Relaxed structures: Ta2GaC

Biaxial strain was applied to Ta2GaC in the (0001) plane. Positive strain is tensile. The atoms and the rest of the lattice relaxed, so that the only stress is the imposed one.

Ta2GaC (P63/mmc), relaxed in GAM (VASP):
{"group": "P6_3/mmc", "cell": {"a": 3.056, "c": 13.869}, "sites": [["C", "2a", 0, 0, 0], ["Ga", "2c", "1/3", "2/3", 0.25], ["Ta", "4f", "1/3", "2/3", 0.5897]]}

Ta2GaC (P63/mmc), relaxed in BLYP (SIESTA):
{"group": "P6_3/mmc", "cell": {"a": 3.183, "c": 13.658}, "sites": [["C", "2a", 0, 0, 0], ["Ga", "2c", "1/3", "2/3", 0.25], ["Ta", "4f", "1/3", "2/3", 0.5899]]}

Ta2GaC (P63/mmc), -2% biaxial strain in the (0001) plane, relaxed in r2SCAN (VASP):
{"group": "P6_3/mmc", "cell": {"a": 3.046, "c": 13.829}, "sites": [["C", "2a", 0, 0, 0], ["Ga", "2c", "1/3", "2/3", 0.25], ["Ta", "4f", "1/3", "2/3", 0.5915]]}

Ta2GaC (P63/mmc), -2% biaxial strain in the (0001) plane, relaxed in PBEsol (GPAW):
{"group": "P6_3/mmc", "cell": {"a": 3.033, "c": 13.794}, "sites": [["C", "2a", 0, 0, 0], ["Ga", "2c", "1/3", "2/3", 0.25], ["Ta", "4f", "1/3", "2/3", 0.5912]]}

Ta2GaC (P63/mmc), -2% biaxial strain in the (0001) plane, relaxed in GAM (VASP):
{"group": "P6_3/mmc", "cell": {"a": 2.995, "c": 14.082}, "sites": [["C", "2a", 0, 0, 0], ["Ga", "2c", "1/3", "2/3", 0.25], ["Ta", "4f", "1/3", "2/3", 0.5903]]}

Ta2GaC (P63/mmc), -2% biaxial strain in the (0001) plane, relaxed in BLYP (SIESTA):
{"group": "P6_3/mmc", "cell": {"a": 3.12, "c": 13.949}, "sites": [["C", "2a", 0, 0, 0], ["Ga", "2c", "1/3", "2/3", 0.25], ["Ta", "4f", "1/3", "2/3", 0.5905]]}

Ta2GaC (P63/mmc), -1% biaxial strain in the (0001) plane, relaxed in r2SCAN (VASP):
{"group": "P6_3/mmc", "cell": {"a": 3.077, "c": 13.708}, "sites": [["C", "2a", 0, 0, 0], ["Ga", "2c", "1/3", "2/3", 0.25], ["Ta", "4f", "1/3", "2/3", 0.5913]]}

Ta2GaC (P63/mmc), -1% biaxial strain in the (0001) plane, relaxed in PBEsol (GPAW):
{"group": "P6_3/mmc", "cell": {"a": 3.064, "c": 13.669}, "sites": [["C", "2a", 0, 0, 0], ["Ga", "2c", "1/3", "2/3", 0.25], ["Ta", "4f", "1/3", "2/3", 0.5909]]}

Ta2GaC (P63/mmc), -1% biaxial strain in the (0001) plane, relaxed in GAM (VASP):
{"group": "P6_3/mmc", "cell": {"a": 3.026, "c": 13.975}, "sites": [["C", "2a", 0, 0, 0], ["Ga", "2c", "1/3", "2/3", 0.25], ["Ta", "4f", "1/3", "2/3", 0.59]]}

Ta2GaC (P63/mmc), -1% biaxial strain in the (0001) plane, relaxed in BLYP (SIESTA):
{"group": "P6_3/mmc", "cell": {"a": 3.152, "c": 13.803}, "sites": [["C", "2a", 0, 0, 0], ["Ga", "2c", "1/3", "2/3", 0.25], ["Ta", "4f", "1/3", "2/3", 0.5901]]}

Ta2GaC (P63/mmc), +1% biaxial strain in the (0001) plane, relaxed in r2SCAN (VASP):
{"group": "P6_3/mmc", "cell": {"a": 3.139, "c": 13.439}, "sites": [["C", "2a", 0, 0, 0], ["Ga", "2c", "1/3", "2/3", 0.25], ["Ta", "4f", "1/3", "2/3", 0.5907]]}

Ta2GaC (P63/mmc), +1% biaxial strain in the (0001) plane, relaxed in PBEsol (GPAW):
{"group": "P6_3/mmc", "cell": {"a": 3.126, "c": 13.4}, "sites": [["C", "2a", 0, 0, 0], ["Ga", "2c", "1/3", "2/3", 0.25], ["Ta", "4f", "1/3", "2/3", 0.5903]]}

Ta2GaC (P63/mmc), +1% biaxial strain in the (0001) plane, relaxed in GAM (VASP):
{"group": "P6_3/mmc", "cell": {"a": 3.087, "c": 13.763}, "sites": [["C", "2a", 0, 0, 0], ["Ga", "2c", "1/3", "2/3", 0.25], ["Ta", "4f", "1/3", "2/3", 0.5894]]}

Ta2GaC (P63/mmc), +1% biaxial strain in the (0001) plane, relaxed in BLYP (SIESTA):
{"group": "P6_3/mmc", "cell": {"a": 3.215, "c": 13.52}, "sites": [["C", "2a", 0, 0, 0], ["Ga", "2c", "1/3", "2/3", 0.25], ["Ta", "4f", "1/3", "2/3", 0.5897]]}

Ta2GaC (P63/mmc), +2% biaxial strain in the (0001) plane, relaxed in r2SCAN (VASP):
{"group": "P6_3/mmc", "cell": {"a": 3.17, "c": 13.289}, "sites": [["C", "2a", 0, 0, 0], ["Ga", "2c", "1/3", "2/3", 0.25], ["Ta", "4f", "1/3", "2/3", 0.5905]]}

Ta2GaC (P63/mmc), +2% biaxial strain in the (0001) plane, relaxed in PBEsol (GPAW):
{"group": "P6_3/mmc", "cell": {"a": 3.157, "c": 13.263}, "sites": [["C", "2a", 0, 0, 0], ["Ga", "2c", "1/3", "2/3", 0.25], ["Ta", "4f", "1/3", "2/3", 0.5901]]}

Ta2GaC (P63/mmc), +2% biaxial strain in the (0001) plane, relaxed in GAM (VASP):
{"group": "P6_3/mmc", "cell": {"a": 3.118, "c": 13.657}, "sites": [["C", "2a", 0, 0, 0], ["Ga", "2c", "1/3", "2/3", 0.25], ["Ta", "4f", "1/3", "2/3", 0.589]]}

Ta2GaC (P63/mmc), +2% biaxial strain in the (0001) plane, relaxed in BLYP (SIESTA):
{"group": "P6_3/mmc", "cell": {"a": 3.247, "c": 13.38}, "sites": [["C", "2a", 0, 0, 0], ["Ga", "2c", "1/3", "2/3", 0.25], ["Ta", "4f", "1/3", "2/3", 0.5895]]}

Ta2GaC (P63/mmc), +2% biaxial strain in the (0001) plane, other dimensions held, relaxed in r2SCAN (VASP):
{"group": "P6_3/mmc", "cell": {"a": 3.17, "c": 13.579}, "sites": [["C", "2a", 0, 0, 0], ["Ga", "2c", "1/3", "2/3", 0.25], ["Ta", "4f", "1/3", "2/3", 0.5897]]}

Ta2GaC (P63/mmc), +2% biaxial strain in the (0001) plane, other dimensions held, relaxed in PBEsol (GPAW):
{"group": "P6_3/mmc", "cell": {"a": 3.157, "c": 13.537}, "sites": [["C", "2a", 0, 0, 0], ["Ga", "2c", "1/3", "2/3", 0.25], ["Ta", "4f", "1/3", "2/3", 0.5893]]}

Ta2GaC (P63/mmc), +2% biaxial strain in the (0001) plane, other dimensions held, relaxed in GAM (VASP):
{"group": "P6_3/mmc", "cell": {"a": 3.118, "c": 13.868}, "sites": [["C", "2a", 0, 0, 0], ["Ga", "2c", "1/3", "2/3", 0.25], ["Ta", "4f", "1/3", "2/3", 0.5885]]}

Ta2GaC (P63/mmc), +2% biaxial strain in the (0001) plane, other dimensions held, relaxed in BLYP (SIESTA):
{"group": "P6_3/mmc", "cell": {"a": 3.247, "c": 13.658}, "sites": [["C", "2a", 0, 0, 0], ["Ga", "2c", "1/3", "2/3", 0.25], ["Ta", "4f", "1/3", "2/3", 0.5887]]}
